Relaxed structures: Li2CoCl4

In Li2CoCl4, every Co atom was replaced by Mn, Fe or Ni. Each began in the structure of Li2CoCl4, and the atoms and the lattice relaxed within its symmetry.

Li2CoCl4 (Cmmm), spin-polarized, relaxed in PBEsol:
{"group": "Cmmm", "cell": {"a": 7.176, "b": 10.169, "c": 3.474}, "sites": [["Cl", "4h", 0.23, 0, 0.5], ["Cl", "4i", 0, 0.2377, 0], ["Co", "2a", 0, 0, 0], ["Li", "4f", 0.25, 0.25, 0.5]]}

Li2NiCl4 (Cmmm), spin-polarized, relaxed in PBEsol:
{"group": "Cmmm", "cell": {"a": 7.174, "b": 10.053, "c": 3.49}, "sites": [["Cl", "4h", 0.2247, 0, 0.5], ["Cl", "4i", 0, 0.2362, 0], ["Li", "4f", 0.25, 0.25, 0.5], ["Ni", "2a", 0, 0, 0]]}

Li2MnCl4 (Cmmm), held on the lattice of Li2CoCl4, spin-polarized, relaxed in PBEsol:
{"group": "Cmmm", "cell": {"a": 7.174, "b": 10.168, "c": 3.474}, "sites": [["Cl", "4h", 0.2453, 0, 0.5], ["Cl", "4i", 0, 0.2449, 0], ["Li", "4f", 0.25, 0.25, 0.5], ["Mn", "2a", 0, 0, 0]]}
